K2Li4BiSb (Pmm2)

K2Li4BiSb was built from K2Li4AsSb (Pmm2) by replacing As by Bi.

Our DFT code relaxed the cell in HSE06, with our DFT code's soft PAW datasets, plane waves to 420 eV, Gaussian smearing of 0.02 eV. A copy was also relaxed with r2SCAN (our DFT code), r2SCAN+SOC (our DFT code) and the machine-learned potential PET-MAD-S 1.6.

Computing times, on virtual CPUs of a shared Intel Xeon server
Method | k-points | One run
HSE06 (our DFT code) | 6×4×4 | 3.7 min on 2 CPUs
r2SCAN (our DFT code) | 6×4×4 | 2.3 min on 1 CPU
r2SCAN+SOC (our DFT code) | 6×4×4 | 4.8 min on 1 CPU
HISS (our DFT code) | 4×3×3 | 2.1 min on 1 CPU
PET-MAD-S 1.6 | n/a | under 1 s on 1 CPU
One run is the wall time to compute the 8-atom cell from scratch, at fixed geometry with those k-points, plus any analysis of its bands, orbitals and charges, which differs between methods. Semilocal runs correct the energies, forces and stresses of HISS (our DFT code) for a coarse k-mesh, and a single run's time leaves them out.

Orthorhombic, Pmm2 (No. 25), with a = 4.803 Å, b = 7.137 Å, c = 6.600 Å
Li 2g (0, 0.200, 0.501), 2h (1/2, 0.306, 0.700)
K 1a (0, 0, 0.988), 1d (1/2, 1/2, 0.203)
Bi 1c (1/2, 0, 0.420)
Sb 1b (0, 1/2, 0.771)

At 0 K, HSE06 finds no imaginary vibration at the zone centre.

Property | HSE06 | r2SCAN | r2SCAN+SOC | PET-MAD-S 1.6
Band gap (eV) | 1.09 | 1.03 | 0.85 | n/a
Formation energy (eV/atom) | −0.617 | −0.654 | −0.644 | −0.651
Volume per atom (Å³) | 28.28 | 28.34 | 28.36 | 27.98
Bulk modulus (GPa) | n/a | n/a | n/a | 18
Harmonic-mean electron mass (m_e) | n/a | 0.215 | 0.209 | n/a
Harmonic-mean hole mass (m_e) | n/a | 0.32 | 0.30 | n/a
Shear modulus (GPa) | n/a | n/a | n/a | 13
Debye temperature from elasticity (K) | n/a | n/a | n/a | 219
Highest TO phonon at Γ (cm⁻¹) | 393 | 392 | n/a | 380

In HSE06 the gap is direct. Local-orbital PBEsol+D3(BJ) in the program SIESTA disagrees on the volume per atom, giving 24.87 Å³. All-electron LDA in the program FLEUR disagrees on the band gap, giving 0.48 eV. mBEEF in the program VASP has no result, as its relaxation didn't settle in 14 steps.